Relaxed structures: CdZn3Se2Te2

Biaxial strain was applied to CdZn3Se2Te2 in the (001) plane. Positive strain is tensile. Indices refer to the conventional cell of the ordered crystal (Pm). The atoms and the rest of the lattice relaxed, so that the only stress is the imposed one.

CdZn3Se2Te2 (Pm), -2.4% biaxial strain in the (001) plane, relaxed in r2SCAN (VASP):
{"group": "Pm", "cell": {"a": 5.82, "b": 4.126, "c": 8.722, "beta": 90.26}, "sites": [["Cd", "1b", 0.9715, 0.5, 0.2638], ["Se", "1a", 0.2464, 0, 0.7409], ["Se", "1b", 0.7427, 0.5, 0.5232], ["Te", "1a", 0.2891, 0, 0.255], ["Te", "1b", 0.748, 0.5, 0.9801], ["Zn", "1a", 0.4781, 0, 0.9783], ["Zn", "1a", 0.511, 0, 0.5205], ["Zn", "1b", 0.0133, 0.5, 0.7383]]}

CdZn3Se2Te2 (Pm), -2.4% biaxial strain in the (001) plane, relaxed in PBEsol (VASP):
{"group": "Pm", "cell": {"a": 5.782, "b": 4.098, "c": 8.662, "beta": 90.24}, "sites": [["Cd", "1b", 0.972, 0.5, 0.2639], ["Se", "1a", 0.2464, 0, 0.7409], ["Se", "1b", 0.7428, 0.5, 0.5227], ["Te", "1a", 0.2889, 0, 0.2546], ["Te", "1b", 0.7483, 0.5, 0.9809], ["Zn", "1a", 0.4776, 0, 0.9783], ["Zn", "1a", 0.5108, 0, 0.5199], ["Zn", "1b", 0.0133, 0.5, 0.7386]]}

CdZn3Se2Te2 (Pm), -1.2% biaxial strain in the (001) plane, relaxed in r2SCAN (VASP):
{"group": "Pm", "cell": {"a": 5.892, "b": 4.176, "c": 8.631, "beta": 90.22}, "sites": [["Cd", "1b", 0.9746, 0.5, 0.2642], ["Se", "1a", 0.2449, 0, 0.7405], ["Se", "1b", 0.741, 0.5, 0.5238], ["Te", "1a", 0.2857, 0, 0.255], ["Te", "1b", 0.7451, 0.5, 0.9803], ["Zn", "1a", 0.48, 0, 0.9776], ["Zn", "1a", 0.5134, 0, 0.5198], ["Zn", "1b", 0.0153, 0.5, 0.7389]]}

CdZn3Se2Te2 (Pm), -1.2% biaxial strain in the (001) plane, relaxed in PBEsol (VASP):
{"group": "Pm", "cell": {"a": 5.853, "b": 4.149, "c": 8.572, "beta": 90.22}, "sites": [["Cd", "1b", 0.9756, 0.5, 0.264], ["Se", "1a", 0.2446, 0, 0.7407], ["Se", "1b", 0.7409, 0.5, 0.5229], ["Te", "1a", 0.2858, 0, 0.2548], ["Te", "1b", 0.7456, 0.5, 0.9808], ["Zn", "1a", 0.48, 0, 0.9781], ["Zn", "1a", 0.5127, 0, 0.5201], ["Zn", "1b", 0.0148, 0.5, 0.7386]]}

CdZn3Se2Te2 (Pm), +1.2% biaxial strain in the (001) plane, relaxed in r2SCAN (VASP):
{"group": "Pm", "cell": {"a": 6.035, "b": 4.278, "c": 8.48, "beta": 90.24}, "sites": [["Cd", "1b", 0.9824, 0.5, 0.2642], ["Se", "1a", 0.2419, 0, 0.7406], ["Se", "1b", 0.7381, 0.5, 0.5229], ["Te", "1a", 0.2815, 0, 0.255], ["Te", "1b", 0.7411, 0.5, 0.9807], ["Zn", "1a", 0.4844, 0, 0.9771], ["Zn", "1a", 0.5152, 0, 0.5207], ["Zn", "1b", 0.0154, 0.5, 0.7386]]}

CdZn3Se2Te2 (Pm), +1.2% biaxial strain in the (001) plane, relaxed in PBEsol (VASP):
{"group": "Pm", "cell": {"a": 5.995, "b": 4.25, "c": 8.412, "beta": 90.2}, "sites": [["Cd", "1b", 0.9824, 0.5, 0.2638], ["Se", "1a", 0.2417, 0, 0.7408], ["Se", "1b", 0.738, 0.5, 0.5226], ["Te", "1a", 0.2806, 0, 0.2552], ["Te", "1b", 0.7409, 0.5, 0.9808], ["Zn", "1a", 0.4844, 0, 0.9777], ["Zn", "1a", 0.5157, 0, 0.5207], ["Zn", "1b", 0.0164, 0.5, 0.7384]]}

CdZn3Se2Te2 (Pm), +2.4% biaxial strain in the (001) plane, relaxed in r2SCAN (VASP):
{"group": "Pm", "cell": {"a": 6.106, "b": 4.329, "c": 8.413, "beta": 90.22}, "sites": [["Cd", "1b", 0.9853, 0.5, 0.2639], ["Se", "1a", 0.2411, 0, 0.7412], ["Se", "1b", 0.7368, 0.5, 0.5222], ["Te", "1a", 0.2792, 0, 0.2553], ["Te", "1b", 0.7396, 0.5, 0.9807], ["Zn", "1a", 0.4868, 0, 0.9778], ["Zn", "1a", 0.5155, 0, 0.5211], ["Zn", "1b", 0.0156, 0.5, 0.7377]]}

CdZn3Se2Te2 (Pm), +2.4% biaxial strain in the (001) plane, relaxed in PBEsol (VASP):
{"group": "Pm", "cell": {"a": 6.067, "b": 4.3, "c": 8.343, "beta": 90.2}, "sites": [["Cd", "1b", 0.9854, 0.5, 0.2637], ["Se", "1a", 0.2407, 0, 0.7409], ["Se", "1b", 0.737, 0.5, 0.5222], ["Te", "1a", 0.2784, 0, 0.2553], ["Te", "1b", 0.739, 0.5, 0.981], ["Zn", "1a", 0.4862, 0, 0.9776], ["Zn", "1a", 0.5167, 0, 0.5208], ["Zn", "1b", 0.0166, 0.5, 0.7385]]}

CdZn3Se2Te2 (Pm), +2.4% biaxial strain in the (001) plane, other dimensions held, relaxed in r2SCAN (VASP):
{"group": "Pm", "cell": {"a": 6.106, "b": 4.329, "c": 8.552, "beta": 90.24}, "sites": [["Cd", "1b", 0.9849, 0.5, 0.2646], ["Se", "1a", 0.2421, 0, 0.7411], ["Se", "1b", 0.7383, 0.5, 0.5222], ["Te", "1a", 0.2812, 0, 0.2546], ["Te", "1b", 0.741, 0.5, 0.9816], ["Zn", "1a", 0.486, 0, 0.9765], ["Zn", "1a", 0.5139, 0, 0.5205], ["Zn", "1b", 0.0125, 0.5, 0.7389]]}

CdZn3Se2Te2 (Pm), +2.4% biaxial strain in the (001) plane, other dimensions held, relaxed in PBEsol (VASP):
{"group": "Pm", "cell": {"a": 6.067, "b": 4.3, "c": 8.488, "beta": 90.21}, "sites": [["Cd", "1b", 0.9839, 0.5, 0.2636], ["Se", "1a", 0.2423, 0, 0.7413], ["Se", "1b", 0.7385, 0.5, 0.5218], ["Te", "1a", 0.2797, 0, 0.2551], ["Te", "1b", 0.7406, 0.5, 0.9813], ["Zn", "1a", 0.4854, 0, 0.9779], ["Zn", "1a", 0.5148, 0, 0.5206], ["Zn", "1b", 0.0148, 0.5, 0.7383]]}
